Computed properties of MoWSiGe3 (Amm2)

This crystal was built from WSi2 (I4/mmm) by replacing 75% of the Si by Ge in an ordered pattern, then making a 1 + 1 superlattice of W and Mo (100) planes ({110} on the underlying tetragonal axes).

Our DFT code relaxed the cell in r2SCAN, with our DFT code's soft PAW datasets, plane waves to 500 eV, Gaussian smearing of 0.1 eV. A copy was also relaxed with the hybrid HSE06 (our DFT code), PBEsol (our DFT code) and the machine-learned potential PET-MAD-S 1.6.

Computing times, on virtual CPUs of a shared AMD EPYC server
Method | k-points | One run
r2SCAN (our DFT code) | 8×9×9 | 85 s on 1 CPU
PBEsol (our DFT code) | 8×9×9 | 62 s on 1 CPU
SCAN (GPAW) | 8×9×9 | not given
r2SCAN-L (VASP) | 8×9×9 | not given
M06-SX (VASP) | 8×8×8 | not given
HSE06 (our DFT code) | 8×9×9 | 77 s on 6 CPUs
PET-MAD-S 1.6 | n/a | under 1 s on 1 CPU
PBEsol+DMFT (w2dynamics) | 10×8×10 | not given
One run is the wall time to compute the 6-atom cell from scratch, at fixed geometry with those k-points, plus any analysis of its bands, orbitals and charges, which differs between methods. M06-SX (VASP) takes its exact exchange from every second k-point along each axis. DMFT's k-points and times are for primitive cells, which can have fewer atoms, and one run covers its bands and all the iterations of its loop.

HSE06 tends to make a metal's bands too wide and its moments too large, so a GGA is often nearer to measurement. The density of states is a broadened average over interpolated bands, and can be 20% or more from the value at the Fermi level itself.

Property | r2SCAN | HSE06 | PBEsol | PET-MAD-S 1.6
Formation energy (eV/atom) | −0.069 | −0.146 | −0.219 | −0.061
Volume per atom (Å³) | 14.63 | 14.49 | 14.47 | 14.57
Bulk modulus (GPa) | 193 | 204 | 195 | 172
Density of states within 0.4 eV of E_F (states/eV per atom) | 0.18 | 0.10 | 0.23 | n/a
Shear modulus (GPa) | 165 | 176 | 160 | 143
Debye temperature from elasticity (K) | 546 | 563 | 536 | 508

It has no band gap in r2SCAN, and the states at the Fermi level are mainly Mo d and W d. It has none in M06-SX or HSE06 either. Dynamical mean-field theory (PBEsol+DMFT in w2dynamics; U = 3.2 eV and J = 0.53 eV on Mo d) describes the paramagnet at 600 K. Such results depend on U and J. The paramagnet is a Fermi liquid. It has a mass enhancement of 1.0 and no large unscreened d moment.

At 0 K, PBEsol finds no imaginary vibration at the zone centre.

The crystal is orthorhombic (Amm2). Its primitive cell in extended XYZ format, in Å:
6
Lattice="0 0 -4.6598 2.3157 -4.0401 0 -4.6665 0.009 0" pbc="T T T"
Ge -2.353 -1.349 0
Ge -1.212 -3.378 -2.33
Ge 0.011 -2.678 0
Si -1.122 -0.643 -2.33
Mo -0.026 -0.015 0
W -3.507 -2.01 -2.33